WRu6 (I4/mmm)

This crystal was built from WMo6 (Fmmm; itself made from Mo by substitution) by replacing Mo by Ru.

PBEsol: plane-wave DFT (VASP), gave the structure
PET-OMat-S: machine-learned potential, relaxed for itself

Computing times, on virtual CPUs of a shared server
Method | k-points | One run
PBEsol (VASP) | 13×13×13 | 86 s on 4 CPUs
PET-OMat-S | n/a | under 1 s on 1 CPU
One run is the wall time to compute the 7-atom cell from scratch, at fixed geometry with those k-points, plus any analysis of its bands, orbitals and charges, which differs between methods.

The cell's proportions changed by 42% as it relaxed. The density of states is a broadened average over interpolated bands, and can be 20% or more from the value at the Fermi level itself.

The crystal is tetragonal (I4/mmm). Its primitive cell in JSON:
{"lattice_angstrom": [[0.1909, -1.8932, 1.9028], [-0.1909, 1.8932, 1.9028], [-13.0082, -3.2244, 0.0]], "species": ["Ru", "Ru", "Ru", "Ru", "Ru", "Ru", "W"], "fractional": [[0.3559, 0.6441, 0.2883], [0.9254, 0.0746, 0.1493], [0.0746, 0.9254, 0.8507], [0.6441, 0.3559, 0.7117], [0.2149, 0.7851, 0.5702], [0.7851, 0.2149, 0.4298], [0.5, 0.5, 0.0]]}

At 0 K, PET-OMat-S finds no imaginary vibration at the zone centre. In PBEsol it is unstable against its elements.

Property | PBEsol | PET-OMat-S
Formation energy (eV/atom) | 0.113 | 0.113
Volume per atom (Å³) | 13.72 | 14.17
Bulk modulus (GPa) | n/a | 286
Density of states at E_F (states/eV per atom) | 1.04 | n/a

It has no band gap in PBEsol, and the states at the Fermi level are mainly Ru d.